Relaxed structures: TiAlN2

Films of TiAlN2 with (11-20) faces were cut to different thicknesses. Each has the bulk's composition, and bare surfaces. The in-plane lattice was held at the bulk's, and all atoms relaxed.

The (11-20) surface of TiAlN2 (P3m1), 4.7 Å film, relaxed in PBEsol (VASP):
12
Lattice="5.2246 0 0 0 5.4665 0 0 0 16.1563" pbc="T T F"
N 1.897 2.703 6.473
N 4.581 4.519 6.561
Al 0.084 2.856 6.667
Ti 2.706 4.414 6.705
N 1.885 0.109 8.078
N 4.635 1.791 8.078
Ti 2.604 1.919 8.078
Al 5.208 5.462 8.078
Al 0.084 2.856 9.489
Ti 2.706 4.414 9.451
N 4.581 4.519 9.595
N 1.897 2.703 9.683

The (11-20) surface of TiAlN2 (P3m1), 6.3 Å film, relaxed in PBEsol (VASP):
16
Lattice="5.2246 0 0 0 5.4665 0 0 0 17.7344" pbc="T T F"
N 1.891 2.663 6.499
Ti 2.665 4.37 6.649
N 4.561 4.504 6.56
Al 0.113 2.879 6.748
Al 5.216 0.005 8.002
N 1.891 0.067 7.985
N 4.655 1.809 8.103
Ti 2.661 1.925 8.155
N 4.655 4.542 9.631
Ti 2.661 4.658 9.579
Al 5.216 2.739 9.732
N 1.891 2.801 9.749
Al 0.113 0.146 10.987
Ti 2.665 1.637 11.086
N 4.561 1.77 11.175
N 1.891 5.396 11.235

The (11-20) surface of TiAlN2 (P3m1), 7.9 Å film, relaxed in PBEsol (VASP):
20
Lattice="5.2246 0 0 0 5.4665 0 0 0 19.3125" pbc="T T F"
N 1.869 2.695 6.428
N 4.573 4.53 6.594
Al 0.091 2.89 6.742
Ti 2.686 4.402 6.696
Ti 2.614 1.911 8.01
Al 0.02 0.005 8.062
N 1.93 0.063 8.077
N 4.639 1.797 8.09
N 1.877 2.666 9.656
Al 5.198 2.731 9.656
Ti 2.68 4.47 9.656
N 4.697 4.566 9.656
N 1.93 0.063 11.235
N 4.639 1.797 11.222
Al 0.02 0.005 11.25
Ti 2.614 1.911 11.303
Al 0.091 2.89 12.571
Ti 2.686 4.402 12.616
N 4.573 4.53 12.719
N 1.869 2.695 12.885

The (11-20) surface of TiAlN2 (P3m1), 9.5 Å film, relaxed in PBEsol (VASP):
24
Lattice="5.2246 0 0 0 5.4665 0 0 0 20.8906" pbc="T T F"
N 1.891 2.689 6.455
Ti 2.674 4.404 6.644
N 4.566 4.514 6.582
Al 0.112 2.888 6.762
N 1.9 0.064 8.019
Al 5.216 0.001 8.054
N 4.645 1.805 8.109
Ti 2.626 1.912 8.073
Ti 2.642 4.53 9.571
Al 0.007 2.731 9.694
N 1.912 2.71 9.698
N 4.675 4.55 9.651
N 4.675 1.817 11.24
N 1.912 5.443 11.192
Al 0.007 5.464 11.196
Ti 2.642 1.797 11.32
Al 5.216 2.735 12.836
N 4.645 4.538 12.782
Ti 2.626 4.646 12.817
N 1.9 2.797 12.871
Al 0.112 0.155 14.128
Ti 2.674 1.671 14.247
N 4.566 1.781 14.308
N 1.891 5.422 14.435
